Relaxed structures: TiRhAs

A uniaxial stress strained TiRhAs along [111]. Positive strain is tensile. Indices refer to the conventional cell of the ordered crystal (F-43m). The atoms and the rest of the lattice relaxed, so that the only stress is the imposed one.

TiRhAs (F-43m), relaxed in LAK (VASP):
{"group": "F-43m", "cell": {"a": 5.921}, "sites": [["As", "4b", 0, 0, 0.5], ["Rh", "4d", 0.25, 0.25, 0.75], ["Ti", "4a", 0, 0, 0]]}

TiRhAs (F-43m), relaxed in SCAN+rVV10 (VASP):
{"group": "F-43m", "cell": {"a": 5.819}, "sites": [["As", "4b", 0, 0, 0.5], ["Rh", "4d", 0.25, 0.25, 0.75], ["Ti", "4a", 0, 0, 0]]}

TiRhAs (F-43m), -1% uniaxial strain along [111], relaxed in HSE06 (VASP):
{"group": "R3m", "cell": {"a": 4.13, "c": 9.986}, "sites": [["As", "3a", 0, 0, 0.4989], ["Rh", "3a", 0, 0, 0.7503], ["Ti", "3a", 0, 0, 0.0008]]}

TiRhAs (F-43m), -1% uniaxial strain along [111], relaxed in PBEsol (Quantum ESPRESSO):
{"group": "R3m", "cell": {"a": 4.131, "c": 9.987}, "sites": [["As", "3a", 0, 0, 0.4989], ["Rh", "3a", 0, 0, 0.7503], ["Ti", "3a", 0, 0, 0.0009]]}

TiRhAs (F-43m), -1% uniaxial strain along [111], relaxed in r2SCAN (VASP):
{"group": "R3m", "cell": {"a": 4.156, "c": 10.05}, "sites": [["As", "3a", 0, 0, 0.4989], ["Rh", "3a", 0, 0, 0.7503], ["Ti", "3a", 0, 0, 0.0009]]}

TiRhAs (F-43m), -1% uniaxial strain along [111], relaxed in LAK (VASP):
{"group": "R3m", "cell": {"a": 4.201, "c": 10.153}, "sites": [["As", "3a", 0, 0, 0.4986], ["Rh", "3a", 0, 0, 0.7501], ["Ti", "3a", 0, 0, 0.0013]]}

TiRhAs (F-43m), -1% uniaxial strain along [111], relaxed in SCAN+rVV10 (VASP):
{"group": "R3m", "cell": {"a": 4.129, "c": 9.978}, "sites": [["As", "3a", 0, 0, 0.4987], ["Rh", "3a", 0, 0, 0.75], ["Ti", "3a", 0, 0, 0.0013]]}

TiRhAs (F-43m), +1% uniaxial strain along [111], relaxed in HSE06 (VASP):
{"group": "R3m", "cell": {"a": 4.106, "c": 10.188}, "sites": [["As", "3a", 0, 0, 0.5011], ["Rh", "3a", 0, 0, 0.7497], ["Ti", "3a", 0, 0, 0.9992]]}

TiRhAs (F-43m), +1% uniaxial strain along [111], relaxed in PBEsol (Quantum ESPRESSO):
{"group": "R3m", "cell": {"a": 4.106, "c": 10.189}, "sites": [["As", "3a", 0, 0, 0.4989], ["Rh", "3a", 0, 0, 0.2503], ["Ti", "3a", 0, 0, 0.0009]]}

TiRhAs (F-43m), +1% uniaxial strain along [111], relaxed in r2SCAN (VASP):
{"group": "R3m", "cell": {"a": 4.131, "c": 10.253}, "sites": [["As", "3a", 0, 0, 0.5011], ["Rh", "3a", 0, 0, 0.7497], ["Ti", "3a", 0, 0, 0.9992]]}

TiRhAs (F-43m), +1% uniaxial strain along [111], relaxed in LAK (VASP):
{"group": "R3m", "cell": {"a": 4.174, "c": 10.358}, "sites": [["As", "3a", 0, 0, 0.5013], ["Rh", "3a", 0, 0, 0.7499], ["Ti", "3a", 0, 0, 0.9988]]}

TiRhAs (F-43m), +1% uniaxial strain along [111], relaxed in SCAN+rVV10 (VASP):
{"group": "R3m", "cell": {"a": 4.101, "c": 10.18}, "sites": [["As", "3a", 0, 0, 0.5013], ["Rh", "3a", 0, 0, 0.7501], ["Ti", "3a", 0, 0, 0.9986]]}

TiRhAs (F-43m), +2% uniaxial strain along [111], relaxed in HSE06 (VASP):
{"group": "R3m", "cell": {"a": 4.094, "c": 10.289}, "sites": [["As", "3a", 0, 0, 0.5021], ["Rh", "3a", 0, 0, 0.7495], ["Ti", "3a", 0, 0, 0.9984]]}

TiRhAs (F-43m), +2% uniaxial strain along [111], relaxed in PBEsol (Quantum ESPRESSO):
{"group": "R3m", "cell": {"a": 4.093, "c": 10.289}, "sites": [["As", "3a", 0, 0, 0.4978], ["Rh", "3a", 0, 0, 0.2505], ["Ti", "3a", 0, 0, 0.0017]]}

TiRhAs (F-43m), +2% uniaxial strain along [111], relaxed in r2SCAN (VASP):
{"group": "R3m", "cell": {"a": 4.119, "c": 10.354}, "sites": [["As", "3a", 0, 0, 0.5021], ["Rh", "3a", 0, 0, 0.7495], ["Ti", "3a", 0, 0, 0.9984]]}

TiRhAs (F-43m), +2% uniaxial strain along [111], relaxed in LAK (VASP):
{"group": "R3m", "cell": {"a": 4.161, "c": 10.46}, "sites": [["As", "3a", 0, 0, 0.5024], ["Rh", "3a", 0, 0, 0.7496], ["Ti", "3a", 0, 0, 0.9979]]}

TiRhAs (F-43m), +2% uniaxial strain along [111], relaxed in SCAN+rVV10 (VASP):
{"group": "R3m", "cell": {"a": 4.089, "c": 10.28}, "sites": [["As", "3a", 0, 0, 0.5022], ["Rh", "3a", 0, 0, 0.75], ["Ti", "3a", 0, 0, 0.9978]]}

TiRhAs (F-43m), +2% uniaxial strain along [111], other dimensions held, relaxed in HSE06 (VASP):
{"group": "R3m", "cell": {"a": 4.118, "c": 10.289}, "sites": [["As", "3a", 0, 0, 0.5016], ["Rh", "3a", 0, 0, 0.7496], ["Ti", "3a", 0, 0, 0.9988]]}

TiRhAs (F-43m), +2% uniaxial strain along [111], other dimensions held, relaxed in PBEsol (Quantum ESPRESSO):
{"group": "R3m", "cell": {"a": 4.118, "c": 10.289}, "sites": [["As", "3a", 0, 0, 0.5016], ["Rh", "3a", 0, 0, 0.7496], ["Ti", "3a", 0, 0, 0.9988]]}

TiRhAs (F-43m), +2% uniaxial strain along [111], other dimensions held, relaxed in r2SCAN (VASP):
{"group": "R3m", "cell": {"a": 4.144, "c": 10.354}, "sites": [["As", "3a", 0, 0, 0.5016], ["Rh", "3a", 0, 0, 0.7496], ["Ti", "3a", 0, 0, 0.9988]]}

TiRhAs (F-43m), +2% uniaxial strain along [111], other dimensions held, relaxed in LAK (VASP):
{"group": "R3m", "cell": {"a": 4.187, "c": 10.46}, "sites": [["As", "3a", 0, 0, 0.4982], ["Rh", "3a", 0, 0, 0.2503], ["Ti", "3a", 0, 0, 0.0015]]}

TiRhAs (F-43m), +2% uniaxial strain along [111], other dimensions held, relaxed in SCAN+rVV10 (VASP):
{"group": "R3m", "cell": {"a": 4.115, "c": 10.28}, "sites": [["As", "3a", 0, 0, 0.5016], ["Rh", "3a", 0, 0, 0.75], ["Ti", "3a", 0, 0, 0.9984]]}
